Relaxed structures: Ni5GeSi

In Ni5GeSi, one Ge atom in 4 was replaced by In, Sn or Bi. All runs used one cell of 28 atoms, in which the atoms and the lattice relaxed.

Ni5GeSi (P4/mmm), relaxed in HISS:
{"group": "P4/mmm", "cell": {"a": 3.579, "c": 6.125}, "sites": [["Ge", "1c", 0.5, 0.5, 0], ["Ni", "1a", 0, 0, 0], ["Ni", "4i", 0, 0.5, 0.2809], ["Si", "1b", 0, 0, 0.5]]}

In substituting for Ge in Ni5GeSi (P4/mmm), 1 in 4, relaxed in r2SCAN:
{"group": "I4/mmm", "cell": {"a": 7.297, "c": 12.309}, "sites": [["Ge", "2a", 0, 0, 0], ["Ge", "4c", 0, 0.5, 0], ["In", "2b", 0, 0, 0.5], ["Ni", "8h", 0.2449, 0.2449, 0], ["Ni", "16n", 0, 0.2471, 0.1404], ["Ni", "16n", 0, 0.2613, 0.3575], ["Si", "8f", 0.25, 0.25, 0.25]]}

In substituting for Ge in Ni5GeSi (P4/mmm), 1 in 4, relaxed in PBEsol:
{"group": "I4/mmm", "cell": {"a": 7.269, "c": 12.317}, "sites": [["Ge", "2a", 0, 0, 0], ["Ge", "4c", 0, 0.5, 0], ["In", "2b", 0, 0, 0.5], ["Ni", "8h", 0.2449, 0.2449, 0], ["Ni", "16n", 0, 0.2471, 0.1403], ["Ni", "16n", 0, 0.261, 0.3577], ["Si", "8f", 0.25, 0.25, 0.25]]}

In substituting for Ge in Ni5GeSi (P4/mmm), 1 in 4, relaxed in HISS:
{"group": "I4/mmm", "cell": {"a": 7.208, "c": 12.338}, "sites": [["Ge", "2a", 0, 0, 0], ["Ge", "4c", 0, 0.5, 0], ["In", "2b", 0, 0, 0.5], ["Ni", "8h", 0.2434, 0.2434, 0], ["Ni", "16n", 0, 0.2471, 0.1419], ["Ni", "16n", 0, 0.2608, 0.3565], ["Si", "8f", 0.25, 0.25, 0.25]]}

In substituting for Ge in Ni5GeSi (P4/mmm), 1 in 4, relaxed in HSE06:
{"group": "I4/mmm", "cell": {"a": 7.253, "c": 12.398}, "sites": [["Ge", "2a", 0, 0, 0], ["Ge", "4c", 0, 0.5, 0], ["In", "2b", 0, 0, 0.5], ["Ni", "8h", 0.2437, 0.2437, 0], ["Ni", "16n", 0, 0.2471, 0.1416], ["Ni", "16n", 0, 0.2607, 0.3568], ["Si", "8f", 0.25, 0.25, 0.25]]}

Sn substituting for Ge in Ni5GeSi (P4/mmm), 1 in 4, relaxed in r2SCAN:
{"group": "I4/mmm", "cell": {"a": 7.287, "c": 12.331}, "sites": [["Ge", "2b", 0, 0, 0.5], ["Ge", "4c", 0, 0.5, 0], ["Ni", "8h", 0.2454, 0.2454, 0.5], ["Ni", "16n", 0, 0.2479, 0.3596], ["Ni", "16n", 0, 0.259, 0.1421], ["Si", "8f", 0.25, 0.25, 0.25], ["Sn", "2a", 0, 0, 0]]}

Sn substituting for Ge in Ni5GeSi (P4/mmm), 1 in 4, relaxed in PBEsol:
{"group": "I4/mmm", "cell": {"a": 7.261, "c": 12.336}, "sites": [["Ge", "2a", 0, 0, 0], ["Ge", "4c", 0, 0.5, 0], ["Ni", "8h", 0.2454, 0.2454, 0], ["Ni", "16n", 0, 0.2478, 0.1403], ["Ni", "16n", 0, 0.2589, 0.358], ["Si", "8f", 0.25, 0.25, 0.25], ["Sn", "2b", 0, 0, 0.5]]}

Sn substituting for Ge in Ni5GeSi (P4/mmm), 1 in 4, relaxed in HISS:
{"group": "I4/mmm", "cell": {"a": 7.201, "c": 12.336}, "sites": [["Ge", "2a", 0, 0, 0], ["Ge", "4c", 0, 0.5, 0], ["Ni", "8h", 0.2448, 0.2448, 0], ["Ni", "16n", 0, 0.248, 0.1417], ["Ni", "16n", 0, 0.258, 0.357], ["Si", "8f", 0.25, 0.25, 0.25], ["Sn", "2b", 0, 0, 0.5]]}

Sn substituting for Ge in Ni5GeSi (P4/mmm), 1 in 4, relaxed in HSE06:
{"group": "I4/mmm", "cell": {"a": 7.245, "c": 12.406}, "sites": [["Ge", "2a", 0, 0, 0], ["Ge", "4c", 0, 0.5, 0], ["Ni", "8h", 0.2449, 0.2449, 0], ["Ni", "16n", 0, 0.248, 0.1414], ["Ni", "16n", 0, 0.2581, 0.3572], ["Si", "8f", 0.25, 0.25, 0.25], ["Sn", "2b", 0, 0, 0.5]]}

Bi substituting for Ge in Ni5GeSi (P4/mmm), 1 in 4, relaxed in r2SCAN:
{"group": "I4/mmm", "cell": {"a": 7.317, "c": 12.373}, "sites": [["Bi", "2b", 0, 0, 0.5], ["Ge", "2a", 0, 0, 0], ["Ge", "4c", 0, 0.5, 0], ["Ni", "8h", 0.242, 0.242, 0], ["Ni", "16n", 0, 0.2468, 0.1411], ["Ni", "16n", 0, 0.2639, 0.3567], ["Si", "8f", 0.25, 0.25, 0.25]]}

Bi substituting for Ge in Ni5GeSi (P4/mmm), 1 in 4, relaxed in PBEsol:
{"group": "I4/mmm", "cell": {"a": 7.292, "c": 12.368}, "sites": [["Bi", "2b", 0, 0, 0.5], ["Ge", "2a", 0, 0, 0], ["Ge", "4c", 0, 0.5, 0], ["Ni", "8h", 0.2422, 0.2422, 0], ["Ni", "16n", 0, 0.2467, 0.1409], ["Ni", "16n", 0, 0.2638, 0.3568], ["Si", "8f", 0.25, 0.25, 0.25]]}

Bi substituting for Ge in Ni5GeSi (P4/mmm), 1 in 4, relaxed in HISS:
{"group": "I4/mmm", "cell": {"a": 7.223, "c": 12.385}, "sites": [["Bi", "2b", 0, 0, 0.5], ["Ge", "2a", 0, 0, 0], ["Ge", "4c", 0, 0.5, 0], ["Ni", "8h", 0.2422, 0.2422, 0], ["Ni", "16n", 0, 0.2473, 0.1421], ["Ni", "16n", 0, 0.2616, 0.3558], ["Si", "8f", 0.25, 0.25, 0.25]]}

Bi substituting for Ge in Ni5GeSi (P4/mmm), 1 in 4, relaxed in HSE06:
{"group": "I4/mmm", "cell": {"a": 7.267, "c": 12.463}, "sites": [["Bi", "2a", 0, 0, 0], ["Ge", "2b", 0, 0, 0.5], ["Ge", "4c", 0, 0.5, 0], ["Ni", "8h", 0.2419, 0.2419, 0.5], ["Ni", "16n", 0, 0.2474, 0.3581], ["Ni", "16n", 0, 0.2617, 0.1439], ["Si", "8f", 0.25, 0.25, 0.25]]}
